Relaxed structures: TaAu4

In TaAu4, one Au atom in 24 (site 2 of 2) was replaced by Ag, Cd or In. All runs used one cell of 30 atoms, in which the atoms and the lattice relaxed.

TaAu4 (C2/m), relaxed in r2SCAN:
{"group": "C2/m", "cell": {"a": 9.041, "b": 4.232, "c": 6.385, "beta": 134.9}, "sites": [["Au", "4i", 0.106, 0.5, 0.8109], ["Au", "4i", 0.2055, 0, 0.5993], ["Ta", "2a", 0, 0, 0]]}

TaAu4 (C2/m), relaxed in HSE06:
{"group": "C2/m", "cell": {"a": 9.008, "b": 4.252, "c": 6.362, "beta": 134.93}, "sites": [["Au", "4i", 0.1057, 0.5, 0.4009], ["Au", "4i", 0.2052, 0, 0.811], ["Ta", "2a", 0, 0, 0]]}

Ag substituting for Au (site 2 of 2) in TaAu4 (C2/m), 1 in 24, relaxed in r2SCAN:
30
Lattice="3.2135 -3.196 6.3385 3.2135 -3.196 -6.3385 6.403 6.3681 0" pbc="T T T"
Au 8.941 1.287 -4.255
Au 3.89 -1.301 -4.217
Ta 6.425 -0.028 -4.235
Ta 3.236 -3.192 -2.154
Au 5.751 -1.891 -2.111
Au 1.882 -0.696 -2.073
Au 8.32 -0.697 -2.116
Au 4.54 0.659 -2.109
Au 10.934 0.662 -2.12
Au 7.113 1.866 -2.12
Ta 6.397 -6.322 0
Au 5.086 -3.859 0
Au 7.74 -2.531 0
Au 3.845 -1.346 0
Au 10.3 -1.318 0
Ta 6.435 -0.005 0
Au 2.522 1.291 0
Au 8.928 1.333 0
Au 5.086 2.489 0
Ag 7.657 3.823 0
Au 5.751 -1.891 2.111
Au 1.882 -0.696 2.073
Au 8.32 -0.697 2.116
Au 4.54 0.659 2.109
Au 10.934 0.662 2.12
Au 7.113 1.866 2.12
Ta 3.236 -3.192 2.154
Au 3.89 -1.301 4.217
Ta 6.425 -0.028 4.235
Au 8.941 1.287 4.255

Ag substituting for Au (site 2 of 2) in TaAu4 (C2/m), 1 in 24, relaxed in PBEsol:
30
Lattice="3.1931 -3.1822 6.2568 3.1931 -3.1822 -6.2568 6.3671 6.3454 0" pbc="T T T"
Au 3.859 -1.293 -4.167
Ta 6.386 -0.023 -4.181
Au 8.895 1.282 -4.196
Ta 3.211 -3.179 -2.123
Au 5.718 -1.884 -2.086
Au 1.876 -0.684 -2.054
Au 8.27 -0.684 -2.089
Au 4.506 0.653 -2.082
Au 10.864 0.656 -2.09
Au 7.061 1.864 -2.092
Ta 6.364 -6.308 0
Au 5.061 -3.84 0
Au 7.689 -2.524 0
Au 3.825 -1.333 0
Au 10.232 -1.307 0
Ta 6.392 -0.004 0
Au 2.518 1.286 0
Au 8.882 1.325 0
Au 5.066 2.491 0
Ag 7.624 3.81 0
Ta 3.211 -3.179 2.123
Au 5.718 -1.884 2.086
Au 1.876 -0.684 2.054
Au 8.27 -0.684 2.089
Au 4.506 0.653 2.082
Au 10.864 0.656 2.09
Au 7.061 1.864 2.092
Au 3.859 -1.293 4.167
Ta 6.386 -0.023 4.181
Au 8.895 1.282 4.196

Ag substituting for Au (site 2 of 2) in TaAu4 (C2/m), 1 in 24, relaxed in HSE06:
30
Lattice="3.1982 -3.185 6.3733 3.1982 -3.185 -6.3733 6.3739 6.3476 0" pbc="T T T"
Ta 6.397 -0.03 -4.258
Au 8.9 1.284 -4.274
Au 3.867 -1.294 -4.242
Ta 3.214 -3.177 -2.159
Au 5.726 -1.886 -2.123
Au 1.874 -0.682 -2.091
Au 8.285 -0.695 -2.128
Au 4.517 0.652 -2.12
Au 10.881 0.661 -2.132
Au 7.078 1.856 -2.132
Ta 6.368 -6.299 0
Au 5.061 -3.843 0
Au 7.704 -2.526 0
Au 3.828 -1.334 0
Au 10.255 -1.314 0
Ta 6.407 -0.007 0
Au 2.513 1.286 0
Au 8.889 1.321 0
Au 5.065 2.481 0
Ag 7.622 3.811 0
Au 5.726 -1.886 2.123
Au 1.874 -0.682 2.091
Au 8.285 -0.695 2.128
Au 4.517 0.652 2.12
Au 10.881 0.661 2.132
Au 7.078 1.856 2.132
Ta 3.214 -3.177 2.159
Au 3.867 -1.294 4.242
Ta 6.397 -0.03 4.258
Au 8.9 1.284 4.274

Cd substituting for Au (site 2 of 2) in TaAu4 (C2/m), 1 in 24, relaxed in r2SCAN:
30
Lattice="3.2777 -3.1816 6.3907 3.2777 -3.1816 -6.3907 6.4232 6.2324 0" pbc="T T T"
Ta 6.5 -0.093 -4.281
Au 9.037 1.185 -4.303
Au 3.945 -1.297 -4.246
Ta 3.325 -3.182 -2.209
Au 7.193 1.771 -2.156
Au 5.848 -1.913 -2.126
Au 8.429 -0.764 -2.138
Au 1.911 -0.698 -2.09
Au 4.6 0.608 -2.125
Au 11.063 0.562 -2.137
Ta 6.494 -6.229 0
Au 5.142 -3.822 0
Au 7.85 -2.56 0
Au 10.425 -1.382 0
Au 3.878 -1.345 0
Ta 6.504 -0.057 0
Au 2.525 1.248 0
Au 9.021 1.223 0
Au 5.095 2.401 0
Cd 7.686 3.674 0
Au 5.848 -1.913 2.126
Au 8.429 -0.764 2.138
Au 1.911 -0.698 2.09
Au 4.6 0.608 2.125
Au 11.063 0.562 2.137
Ta 3.325 -3.182 2.209
Au 7.193 1.771 2.156
Au 3.945 -1.297 4.246
Ta 6.5 -0.093 4.281
Au 9.037 1.185 4.303

Cd substituting for Au (site 2 of 2) in TaAu4 (C2/m), 1 in 24, relaxed in PBEsol:
30
Lattice="3.2275 -3.1779 6.2967 3.2275 -3.1779 -6.2967 6.3722 6.274 0" pbc="T T T"
Au 3.883 -1.284 -4.19
Ta 6.42 -0.061 -4.218
Au 8.943 1.221 -4.235
Ta 3.272 -3.183 -2.177
Au 5.77 -1.892 -2.1
Au 1.893 -0.682 -2.061
Au 8.326 -0.724 -2.105
Au 4.534 0.624 -2.095
Au 10.928 0.595 -2.106
Au 7.102 1.804 -2.121
Ta 6.408 -6.243 0
Au 5.086 -3.818 0
Au 7.743 -2.541 0
Au 3.843 -1.339 0
Au 10.296 -1.347 0
Ta 6.427 -0.032 0
Au 2.511 1.263 0
Au 8.935 1.255 0
Au 5.058 2.438 0
Cd 7.63 3.71 0
Au 5.77 -1.892 2.1
Au 1.893 -0.682 2.061
Au 8.326 -0.724 2.105
Au 4.534 0.624 2.095
Au 10.928 0.595 2.106
Au 7.102 1.804 2.121
Ta 3.272 -3.183 2.177
Au 3.883 -1.284 4.19
Ta 6.42 -0.061 4.218
Au 8.943 1.221 4.235

In substituting for Au (site 2 of 2) in TaAu4 (C2/m), 1 in 24, relaxed in r2SCAN:
30
Lattice="3.3087 -3.1672 6.4265 3.3087 -3.1672 -6.4265 6.4381 6.1572 0" pbc="T T T"
Au 3.978 -1.302 -4.277
Ta 6.526 -0.096 -4.305
Au 9.094 1.133 -4.299
Ta 3.366 -3.186 -2.221
Au 8.464 -0.781 -2.15
Au 7.211 1.739 -2.163
Au 5.882 -1.914 -2.136
Au 1.942 -0.694 -2.123
Au 11.144 0.503 -2.147
Au 4.613 0.597 -2.137
Ta 6.573 -6.241 0
Au 5.185 -3.82 0
Au 7.893 -2.557 0
Au 10.485 -1.407 0
Au 3.922 -1.335 0
Ta 6.524 -0.074 0
Au 9.081 1.144 0
Au 2.531 1.239 0
Au 5.108 2.38 0
In 7.744 3.611 0
Au 5.882 -1.914 2.136
Au 1.942 -0.694 2.123
Au 11.144 0.503 2.147
Au 4.613 0.597 2.137
Ta 3.366 -3.186 2.221
Au 8.464 -0.781 2.15
Au 7.211 1.739 2.163
Au 3.978 -1.302 4.277
Ta 6.526 -0.096 4.305
Au 9.094 1.133 4.299

In substituting for Au (site 2 of 2) in TaAu4 (C2/m), 1 in 24, relaxed in PBEsol:
30
Lattice="3.2664 -3.1616 6.3339 3.2664 -3.1616 -6.3339 6.3917 6.1838 0" pbc="T T T"
Au 3.922 -1.287 -4.218
Ta 6.459 -0.075 -4.244
Au 9.01 1.161 -4.238
Ta 3.322 -3.18 -2.189
Au 5.82 -1.896 -2.111
Au 1.921 -0.678 -2.092
Au 8.378 -0.747 -2.117
Au 11.026 0.529 -2.118
Au 4.557 0.606 -2.108
Au 7.131 1.763 -2.132
Ta 6.498 -6.24 0
Au 5.14 -3.81 0
Au 7.805 -2.542 0
Au 10.377 -1.381 0
Au 3.888 -1.331 0
Ta 6.459 -0.055 0
Au 2.517 1.244 0
Au 9.011 1.164 0
Au 5.069 2.402 0
In 7.689 3.626 0
Au 5.82 -1.896 2.111
Au 1.921 -0.678 2.092
Au 8.378 -0.747 2.117
Au 11.026 0.529 2.118
Au 4.557 0.606 2.108
Au 7.131 1.763 2.132
Ta 3.322 -3.18 2.189
Au 3.922 -1.287 4.218
Ta 6.459 -0.075 4.244
Au 9.01 1.161 4.238
